Relaxed structures: GeSi3C3Sn

In GeSi3C3Sn, one C atom in 12 (4-fold site) was replaced by B, N or As. All runs used one cell of 32 atoms, in which the atoms and the lattice relaxed.

GeSi3C3Sn (Amm2), relaxed in r2SCAN+D3(BJ)-ATM:
{"group": "Amm2", "cell": {"a": 3.331, "b": 6.86, "c": 9.728}, "sites": [["C", "2a", 0, 0, 0.5209], ["C", "4e", 0.5, 0.2294, 0.7405], ["Ge", "2a", 0, 0, 0.0047], ["Si", "2b", 0.5, 0, 0.8465], ["Si", "4d", 0, 0.2216, 0.6357], ["Sn", "2b", 0.5, 0, 0.3754]]}

GeSi3C3Sn (Amm2), relaxed in HSE06:
{"group": "Amm2", "cell": {"a": 3.352, "b": 6.86, "c": 9.707}, "sites": [["C", "2a", 0, 0, 0.5203], ["C", "4e", 0.5, 0.23, 0.7406], ["Ge", "2a", 0, 0, 0.0036], ["Si", "2b", 0.5, 0, 0.8472], ["Si", "4d", 0, 0.222, 0.6358], ["Sn", "2b", 0.5, 0, 0.3762]]}

GeSi3C3Sn (Amm2), relaxed in HSE12:
{"group": "Amm2", "cell": {"a": 3.353, "b": 6.844, "c": 9.683}, "sites": [["C", "2a", 0, 0, 0.5202], ["C", "4e", 0.5, 0.2302, 0.7406], ["Ge", "2a", 0, 0, 0.0032], ["Si", "2b", 0.5, 0, 0.8476], ["Si", "4d", 0, 0.2223, 0.6357], ["Sn", "2b", 0.5, 0, 0.3765]]}

B substituting for C (4-fold site) in GeSi3C3Sn (Amm2), 1 in 12, relaxed in r2SCAN:
{"group": "Imm2", "cell": {"a": 6.921, "b": 13.274, "c": 9.855}, "sites": [["B", "2a", 0, 0, 0.482], ["C", "2b", 0, 0.5, 0.4796], ["C", "4d", 0, 0.2503, 0.4785], ["C", "8e", 0.2276, 0.3742, 0.2617], ["C", "8e", 0.231, 0.1262, 0.2565], ["Ge", "2a", 0, 0, 0.994], ["Ge", "2b", 0, 0.5, 0.9919], ["Ge", "4d", 0, 0.2514, 0.9934], ["Si", "4c", 0.2198, 0.5, 0.3654], ["Si", "4c", 0.2235, 0, 0.3624], ["Si", "4d", 0, 0.1257, 0.155], ["Si", "4d", 0, 0.3756, 0.157], ["Si", "8e", 0.2193, 0.2497, 0.3651], ["Sn", "4d", 0, 0.1246, 0.6257], ["Sn", "4d", 0, 0.3736, 0.6222]]}

B substituting for C (4-fold site) in GeSi3C3Sn (Amm2), 1 in 12, relaxed in PBEsol:
{"group": "Imm2", "cell": {"a": 6.922, "b": 13.187, "c": 9.856}, "sites": [["B", "2a", 0, 0, 0.4826], ["C", "2b", 0, 0.5, 0.4798], ["C", "4d", 0, 0.2502, 0.4788], ["C", "8e", 0.2285, 0.3742, 0.2617], ["C", "8e", 0.2318, 0.1261, 0.2563], ["Ge", "2a", 0, 0, 0.9929], ["Ge", "2b", 0, 0.5, 0.9904], ["Ge", "4d", 0, 0.2516, 0.9923], ["Si", "4c", 0.219, 0.5, 0.365], ["Si", "4c", 0.2223, 0, 0.3617], ["Si", "4d", 0, 0.1258, 0.1561], ["Si", "4d", 0, 0.3759, 0.1583], ["Si", "8e", 0.2184, 0.2495, 0.3647], ["Sn", "4d", 0, 0.1248, 0.6268], ["Sn", "4d", 0, 0.3737, 0.6229]]}

B substituting for C (4-fold site) in GeSi3C3Sn (Amm2), 1 in 12, relaxed in r2SCAN+D3(BJ)-ATM:
{"group": "Imm2", "cell": {"a": 6.902, "b": 13.23, "c": 9.829}, "sites": [["B", "2a", 0, 0, 0.4821], ["C", "2b", 0, 0.5, 0.4797], ["C", "4d", 0, 0.2503, 0.4786], ["C", "8e", 0.2278, 0.3742, 0.2617], ["C", "8e", 0.2313, 0.1262, 0.2564], ["Ge", "2a", 0, 0, 0.9939], ["Ge", "2b", 0, 0.5, 0.9918], ["Ge", "4d", 0, 0.2514, 0.9933], ["Si", "4c", 0.2199, 0.5, 0.3654], ["Si", "4c", 0.2234, 0, 0.3624], ["Si", "4d", 0, 0.1257, 0.155], ["Si", "4d", 0, 0.3756, 0.157], ["Si", "8e", 0.2193, 0.2497, 0.3651], ["Sn", "4d", 0, 0.1246, 0.6259], ["Sn", "4d", 0, 0.3736, 0.6224]]}

B substituting for C (4-fold site) in GeSi3C3Sn (Amm2), 1 in 12, relaxed in HSE06:
{"group": "Imm2", "cell": {"a": 6.906, "b": 13.24, "c": 9.84}, "sites": [["B", "2a", 0, 0, 0.5177], ["C", "2b", 0, 0.5, 0.5199], ["C", "4d", 0, 0.2503, 0.521], ["C", "8e", 0.2285, 0.3742, 0.7384], ["C", "8e", 0.2321, 0.1262, 0.7439], ["Ge", "2a", 0, 0, 0.006], ["Ge", "2b", 0, 0.5, 0.0083], ["Ge", "4d", 0, 0.2514, 0.0066], ["Si", "4c", 0.2196, 0.5, 0.6348], ["Si", "4c", 0.2232, 0, 0.6381], ["Si", "4d", 0, 0.1257, 0.8442], ["Si", "4d", 0, 0.3756, 0.8423], ["Si", "8e", 0.219, 0.2496, 0.6351], ["Sn", "4d", 0, 0.1247, 0.3743], ["Sn", "4d", 0, 0.3737, 0.378]]}

N substituting for C (4-fold site) in GeSi3C3Sn (Amm2), 1 in 12, relaxed in r2SCAN:
{"group": "Imm2", "cell": {"a": 6.877, "b": 13.031, "c": 10.011}, "sites": [["C", "2b", 0, 0.5, 0.4856], ["C", "4d", 0, 0.2369, 0.4837], ["C", "8e", 0.2232, 0.3731, 0.2688], ["C", "8e", 0.2342, 0.1273, 0.2523], ["Ge", "2a", 0, 0, 0.9954], ["Ge", "2b", 0, 0.5, 0.9934], ["Ge", "4d", 0, 0.2548, 0.9946], ["N", "2a", 0, 0, 0.426], ["Si", "4c", 0.2174, 0.5, 0.3709], ["Si", "4c", 0.2193, 0, 0.3486], ["Si", "4d", 0, 0.1272, 0.1531], ["Si", "4d", 0, 0.3752, 0.1628], ["Si", "8e", 0.2189, 0.2458, 0.3677], ["Sn", "4d", 0, 0.1087, 0.6375], ["Sn", "4d", 0, 0.3677, 0.6208]]}

N substituting for C (4-fold site) in GeSi3C3Sn (Amm2), 1 in 12, relaxed in PBEsol:
{"group": "Imm2", "cell": {"a": 6.882, "b": 12.945, "c": 10.006}, "sites": [["C", "2b", 0, 0.5, 0.4858], ["C", "4d", 0, 0.2369, 0.4841], ["C", "8e", 0.2242, 0.3731, 0.2687], ["C", "8e", 0.2347, 0.1273, 0.252], ["Ge", "2a", 0, 0, 0.9941], ["Ge", "2b", 0, 0.5, 0.9919], ["Ge", "4d", 0, 0.2553, 0.9933], ["N", "2a", 0, 0, 0.4281], ["Si", "4c", 0.2164, 0.5, 0.3703], ["Si", "4c", 0.2191, 0, 0.3482], ["Si", "4d", 0, 0.1274, 0.1543], ["Si", "4d", 0, 0.3755, 0.1642], ["Si", "8e", 0.2177, 0.2458, 0.3673], ["Sn", "4d", 0, 0.1095, 0.6381], ["Sn", "4d", 0, 0.3679, 0.6216]]}

N substituting for C (4-fold site) in GeSi3C3Sn (Amm2), 1 in 12, relaxed in r2SCAN+D3(BJ)-ATM:
{"group": "Imm2", "cell": {"a": 6.857, "b": 12.991, "c": 9.979}, "sites": [["C", "2b", 0, 0.5, 0.4856], ["C", "4d", 0, 0.2369, 0.4838], ["C", "8e", 0.2235, 0.373, 0.2687], ["C", "8e", 0.2345, 0.1272, 0.2524], ["Ge", "2a", 0, 0, 0.9952], ["Ge", "2b", 0, 0.5, 0.9934], ["Ge", "4d", 0, 0.2547, 0.9945], ["N", "2a", 0, 0, 0.4268], ["Si", "4c", 0.2174, 0.5, 0.3707], ["Si", "4c", 0.2196, 0, 0.3488], ["Si", "4d", 0, 0.1272, 0.1532], ["Si", "4d", 0, 0.3752, 0.1627], ["Si", "8e", 0.219, 0.2458, 0.3677], ["Sn", "4d", 0, 0.1087, 0.6375], ["Sn", "4d", 0, 0.3677, 0.6209]]}

N substituting for C (4-fold site) in GeSi3C3Sn (Amm2), 1 in 12, relaxed in HSE06:
{"group": "Imm2", "cell": {"a": 6.862, "b": 12.993, "c": 9.995}, "sites": [["C", "2b", 0, 0.5, 0.486], ["C", "4d", 0, 0.2364, 0.4844], ["C", "8e", 0.2241, 0.373, 0.2688], ["C", "8e", 0.2355, 0.1274, 0.2518], ["Ge", "2a", 0, 0, 0.9953], ["Ge", "2b", 0, 0.5, 0.9931], ["Ge", "4d", 0, 0.2547, 0.9947], ["N", "2a", 0, 0, 0.4252], ["Si", "4c", 0.2171, 0.5, 0.3706], ["Si", "4c", 0.2191, 0, 0.348], ["Si", "4d", 0, 0.1271, 0.1539], ["Si", "4d", 0, 0.3753, 0.1634], ["Si", "8e", 0.2186, 0.2456, 0.3676], ["Sn", "4d", 0, 0.1088, 0.6383], ["Sn", "4d", 0, 0.3676, 0.6204]]}

As substituting for C (4-fold site) in GeSi3C3Sn (Amm2), 1 in 12, relaxed in r2SCAN:
{"group": "Imm2", "cell": {"a": 6.976, "b": 13.598, "c": 9.857}, "sites": [["As", "2a", 0, 0, 0.4883], ["C", "2b", 0, 0.5, 0.4764], ["C", "4d", 0, 0.2489, 0.4792], ["C", "8e", 0.2226, 0.3729, 0.2649], ["C", "8e", 0.2308, 0.1266, 0.2526], ["Ge", "2a", 0, 0, 0.9948], ["Ge", "2b", 0, 0.5, 0.0007], ["Ge", "4d", 0, 0.2512, 0.9954], ["Si", "4c", 0.2201, 0.5, 0.3647], ["Si", "4c", 0.2438, 0.5, 0.8431], ["Si", "4d", 0, 0.1255, 0.1486], ["Si", "4d", 0, 0.3732, 0.1537], ["Si", "8e", 0.2193, 0.2477, 0.3663], ["Sn", "4d", 0, 0.1426, 0.6498], ["Sn", "4d", 0, 0.3755, 0.6179]]}

As substituting for C (4-fold site) in GeSi3C3Sn (Amm2), 1 in 12, relaxed in PBEsol:
{"group": "Imm2", "cell": {"a": 6.997, "b": 13.38, "c": 9.907}, "sites": [["As", "2a", 0, 0, 0.4886], ["C", "2b", 0, 0.5, 0.4766], ["C", "4d", 0, 0.2487, 0.4789], ["C", "8e", 0.2225, 0.3733, 0.265], ["C", "8e", 0.2307, 0.1271, 0.252], ["Ge", "2a", 0, 0, 0.9918], ["Ge", "2b", 0, 0.5, 0.9983], ["Ge", "4d", 0, 0.2514, 0.9915], ["Si", "4c", 0.2176, 0.5, 0.3641], ["Si", "4c", 0.2449, 0.5, 0.8421], ["Si", "4d", 0, 0.1259, 0.1516], ["Si", "4d", 0, 0.3727, 0.1572], ["Si", "8e", 0.2164, 0.2476, 0.3655], ["Sn", "4d", 0, 0.1437, 0.6523], ["Sn", "4d", 0, 0.3756, 0.6196]]}

As substituting for C (4-fold site) in GeSi3C3Sn (Amm2), 1 in 12, relaxed in r2SCAN+D3(BJ)-ATM:
{"group": "Imm2", "cell": {"a": 6.953, "b": 13.561, "c": 9.828}, "sites": [["As", "2a", 0, 0, 0.4879], ["C", "2b", 0, 0.5, 0.4763], ["C", "4d", 0, 0.2489, 0.4795], ["C", "8e", 0.223, 0.3729, 0.2649], ["C", "8e", 0.2311, 0.1267, 0.2526], ["Ge", "2a", 0, 0, 0.9949], ["Ge", "2b", 0, 0.5, 0.0009], ["Ge", "4d", 0, 0.2512, 0.9953], ["Si", "4c", 0.2204, 0.5, 0.3646], ["Si", "4c", 0.2432, 0.5, 0.8429], ["Si", "4d", 0, 0.1255, 0.1487], ["Si", "4d", 0, 0.3731, 0.1538], ["Si", "8e", 0.2194, 0.2477, 0.3663], ["Sn", "4d", 0, 0.1425, 0.6497], ["Sn", "4d", 0, 0.3757, 0.618]]}

As substituting for C (4-fold site) in GeSi3C3Sn (Amm2), 1 in 12, relaxed in HSE06:
{"group": "Imm2", "cell": {"a": 6.949, "b": 13.593, "c": 9.834}, "sites": [["As", "2a", 0, 0, 0.487], ["C", "2b", 0, 0.5, 0.4765], ["C", "4d", 0, 0.2488, 0.4805], ["C", "8e", 0.2241, 0.3727, 0.2648], ["C", "8e", 0.2323, 0.1267, 0.2523], ["Ge", "2a", 0, 0, 0.9957], ["Ge", "2b", 0, 0.5, 0.0018], ["Ge", "4d", 0, 0.2511, 0.996], ["Si", "4c", 0.2205, 0.5, 0.3644], ["Si", "4c", 0.2423, 0.5, 0.8422], ["Si", "4d", 0, 0.1255, 0.1492], ["Si", "4d", 0, 0.373, 0.1543], ["Si", "8e", 0.2193, 0.2475, 0.3661], ["Sn", "4d", 0, 0.142, 0.6491], ["Sn", "4d", 0, 0.3758, 0.6174]]}

As substituting for C (4-fold site) in GeSi3C3Sn (Amm2), 1 in 12, relaxed in HSE12:
{"group": "Imm2", "cell": {"a": 6.934, "b": 13.571, "c": 9.818}, "sites": [["As", "2a", 0, 0, 0.4868], ["C", "2b", 0, 0.5, 0.4765], ["C", "4d", 0, 0.2489, 0.4808], ["C", "8e", 0.2245, 0.3727, 0.2647], ["C", "8e", 0.2325, 0.1267, 0.2522], ["Ge", "2a", 0, 0, 0.9959], ["Ge", "2b", 0, 0.5, 0.0019], ["Ge", "4d", 0, 0.2511, 0.9961], ["Si", "4c", 0.2206, 0.5, 0.3644], ["Si", "4c", 0.242, 0.5, 0.8421], ["Si", "4d", 0, 0.1256, 0.1493], ["Si", "4d", 0, 0.373, 0.1543], ["Si", "8e", 0.2194, 0.2476, 0.3662], ["Sn", "4d", 0, 0.142, 0.6488], ["Sn", "4d", 0, 0.3759, 0.6174]]}
